Relaxed structures: V3Ga

Shear strain was applied to V3Ga between [110] and [001]. The strain is the decrease of the right angle between them, in hundredths of a radian. Only the atoms relaxed in the strained cells.

V3Ga (Pm-3n), +1.12% shear strain between [110] and [001], relaxed in PBEsol:
{"group": "C2/c", "cell": {"a": 6.678, "b": 6.678, "c": 4.722, "beta": 90.64}, "sites": [["Ga", "4d", 0.25, 0.25, 0.5], ["V", "4e", 0, 0.4979, 0.75], ["V", "8f", 0.125, 0.1249, 0.9979]]}

V3Ga (Pm-3n), +2.25% shear strain between [110] and [001], relaxed in PBEsol:
{"group": "C2/c", "cell": {"a": 6.678, "b": 6.678, "c": 4.722, "beta": 91.29}, "sites": [["Ga", "4d", 0.25, 0.25, 0.5], ["V", "4e", 0, 0.004, 0.75], ["V", "8f", 0.125, 0.3751, 0.9955]]}

V3Ga (Pm-3n), +3.38% shear strain between [110] and [001], relaxed in PBEsol:
{"group": "C2/c", "cell": {"a": 6.679, "b": 6.678, "c": 4.723, "beta": 91.94}, "sites": [["Ga", "4d", 0.25, 0.25, 0.5], ["V", "4e", 0, 0.0058, 0.75], ["V", "8f", 0.125, 0.3753, 0.993]]}
